Relaxed structures: Ga4Al3Sb7

One point defect at a time was put into Ga4Al3Sb7: Sb vacancy (next to 2 Al and 2 Ga); Sb vacancy (next to 3 Al and 1 Ga); Cu interstitial. The perfect cell has 28 atoms. Its lattice was held, and the atoms relaxed.

Ga4Al3Sb7 (R3), relaxed in r2SCAN:
{"group": "R3", "cell": {"a": 11.511, "c": 10.656}, "sites": [["Al", "9b", 0.143, 0.7143, 0.8572], ["Ga", "3a", 0, 0, 0.8554], ["Ga", "9b", 0.0475, 0.2377, 0.5244], ["Sb", "3a", 0, 0, 0.1051], ["Sb", "9b", 0.0465, 0.2377, 0.7737], ["Sb", "9b", 0.1436, 0.7142, 0.1079]]}

Ga4Al3Sb7 (R3), relaxed in PBEsol:
{"group": "R3", "cell": {"a": 11.47, "c": 10.618}, "sites": [["Al", "9b", 0.143, 0.7143, 0.8572], ["Ga", "3a", 0, 0, 0.8551], ["Ga", "9b", 0.0475, 0.2377, 0.5244], ["Sb", "3a", 0, 0, 0.1047], ["Sb", "9b", 0.0463, 0.2376, 0.7737], ["Sb", "9b", 0.1437, 0.7142, 0.1081]]}

A neutral Sb vacancy (next to 2 Al and 2 Ga) in Ga4Al3Sb7 (R3), 28-atom cell, relaxed in r2SCAN:
27
Lattice="5.7553 3.3228 -7.104 -5.7553 3.3228 -7.104 0 6.6456 7.104" pbc="T T T"
Ga 0.104 6.717 -12.666
Ga 2.442 6.745 -8.995
Sb 0.889 8.924 -8.267
Sb -2.471 6.268 -8.224
Al 1.875 4.541 -6.112
Al 0.883 8.98 -5.578
Al -2.397 6.133 -5.535
Sb 0.176 6.482 -4.883
Sb -0.802 10.933 -4.788
Sb 0.852 2.409 -4.739
Sb 4.121 5.229 -4.741
Sb -4.08 8.047 -4.677
Sb -3.219 3.753 -4.615
Sb 3.247 9.58 -4.426
Ga 0.079 6.581 -2.162
Ga -1.263 10.856 -2.212
Al 0.8 2.443 -2.02
Ga 4.137 5.333 -2.05
Al -4.157 8.053 -2.018
Al 3.018 9.95 -1.556
Sb -1.618 8.466 -1.16
Sb -0.874 4.325 -1.075
Sb 2.463 7.25 -1.147
Ga 2.419 7.095 1.514
Ga -1.623 8.504 1.543
Ga -0.842 4.349 1.626
Sb -0.043 6.698 5.986

A neutral Sb vacancy (next to 2 Al and 2 Ga) in Ga4Al3Sb7 (R3), 28-atom cell, relaxed in PBEsol:
27
Lattice="5.7352 3.3112 -7.0787 -5.7352 3.3112 -7.0787 0 6.6224 7.0787" pbc="T T T"
Ga 0.107 6.702 -12.625
Ga 2.431 6.618 -8.941
Sb 0.911 8.849 -8.254
Sb -2.46 6.256 -8.188
Al 1.863 4.535 -6.132
Al 0.887 8.947 -5.566
Al -2.384 6.108 -5.502
Sb 0.19 6.449 -4.868
Sb -0.793 10.9 -4.782
Sb 0.851 2.422 -4.725
Sb 4.092 5.208 -4.723
Sb -4.065 8.025 -4.664
Sb -3.206 3.731 -4.577
Sb 3.239 9.55 -4.395
Ga 0.082 6.553 -2.153
Ga -1.235 10.827 -2.2
Al 0.797 2.438 -2.008
Ga 4.124 5.333 -2.032
Al -4.149 8.012 -2.009
Al 2.974 9.977 -1.561
Sb -1.611 8.433 -1.159
Sb -0.893 4.308 -1.061
Sb 2.457 7.259 -1.149
Ga 2.411 7.085 1.51
Ga -1.613 8.473 1.533
Ga -0.842 4.331 1.631
Sb -0.063 6.671 5.957

A neutral Sb vacancy (next to 3 Al and 1 Ga) in Ga4Al3Sb7 (R3), 28-atom cell, relaxed in r2SCAN:
{"group": "R3", "cell": {"a": 11.511, "c": 21.312}, "sites": [["Al", "9b", 0.0358, 0.1865, 0.5945], ["Al", "9b", 0.045, 0.2392, 0.0961], ["Ga", "3a", 0, 0, 0.4073], ["Ga", "3a", 0, 0, 0.9294], ["Ga", "9b", 0.1459, 0.7208, 0.9258], ["Ga", "9b", 0.1467, 0.7154, 0.4331], ["Sb", "3a", 0, 0, 0.0551], ["Sb", "9b", 0.0477, 0.233, 0.7201], ["Sb", "9b", 0.0575, 0.2523, 0.222], ["Sb", "9b", 0.137, 0.7134, 0.0529], ["Sb", "9b", 0.1438, 0.7285, 0.5574]]}

A neutral Sb vacancy (next to 3 Al and 1 Ga) in Ga4Al3Sb7 (R3), 28-atom cell, relaxed in PBEsol:
{"group": "R3", "cell": {"a": 11.47, "c": 21.236}, "sites": [["Al", "9b", 0.0342, 0.1791, 0.5936], ["Al", "9b", 0.0448, 0.2398, 0.096], ["Ga", "3a", 0, 0, 0.4091], ["Ga", "3a", 0, 0, 0.9297], ["Ga", "9b", 0.1463, 0.7217, 0.9256], ["Ga", "9b", 0.147, 0.715, 0.4336], ["Sb", "3a", 0, 0, 0.0554], ["Sb", "9b", 0.0474, 0.232, 0.7192], ["Sb", "9b", 0.0588, 0.2546, 0.2222], ["Sb", "9b", 0.1362, 0.7127, 0.0529], ["Sb", "9b", 0.1445, 0.7308, 0.558]]}

A neutral Cu interstitial in Ga4Al3Sb7 (R3), 28-atom cell, relaxed in r2SCAN:
29
Lattice="5.7553 3.3228 -7.104 -5.7553 3.3228 -7.104 0 6.6456 7.104" pbc="T T T"
Ga -0.01 6.626 -12.673
Ga -0.819 4.297 -9.152
Sb 1.634 4.764 -8.261
Sb -2.466 6.178 -8.268
Sb 0.804 9.009 -8.259
Al 1.65 4.679 -5.597
Al -2.473 6.139 -5.6
Al 0.804 9.03 -5.594
Sb 0.803 2.337 -4.689
Sb -3.302 3.771 -4.7
Sb 4.099 5.187 -4.689
Sb 0.046 6.63 -4.707
Sb -4.155 8.075 -4.733
Sb 3.268 9.466 -4.693
Sb -0.849 10.911 -4.695
Cu -2.151 7.015 -3.226
Ga -3.301 3.812 -2.05
Al 0.817 2.368 -2.027
Ga 4.106 5.22 -2.038
Ga 0.041 6.627 -1.971
Al -4.14 8.067 -2.026
Al 3.283 9.514 -2.032
Sb -0.847 4.262 -1.152
Sb 2.5 7.132 -1.136
Sb -1.642 8.589 -1.105
Ga -0.885 4.229 1.503
Ga 2.459 7.118 1.517
Ga -1.66 8.502 1.57
Sb -0.015 6.653 5.983

A neutral Cu interstitial in Ga4Al3Sb7 (R3), 28-atom cell, relaxed in PBEsol:
29
Lattice="5.7352 3.3112 -7.0787 -5.7352 3.3112 -7.0787 0 6.6224 7.0787" pbc="T T T"
Ga -0.008 6.606 -12.621
Ga -0.815 4.28 -9.123
Sb -2.455 6.161 -8.252
Sb 1.626 4.765 -8.237
Sb 0.801 8.985 -8.233
Al 1.637 4.665 -5.579
Al -2.458 6.117 -5.593
Al 0.802 8.994 -5.573
Sb 0.796 2.322 -4.683
Sb -3.285 3.759 -4.69
Sb 4.083 5.171 -4.675
Sb 0.038 6.607 -4.676
Sb -4.129 8.04 -4.709
Sb 3.264 9.429 -4.68
Sb -0.844 10.875 -4.681
Cu -2.183 6.881 -3.173
Al 0.812 2.37 -2.026
Ga -3.282 3.819 -2.05
Ga 4.092 5.209 -2.035
Ga 0.048 6.613 -1.959
Al -4.133 8.054 -2.012
Al 3.268 9.493 -2.024
Sb -0.841 4.261 -1.144
Sb 2.498 7.114 -1.129
Sb -1.637 8.556 -1.113
Ga -0.867 4.211 1.504
Ga 2.455 7.089 1.514
Ga -1.658 8.467 1.55
Sb -0.02 6.644 5.971
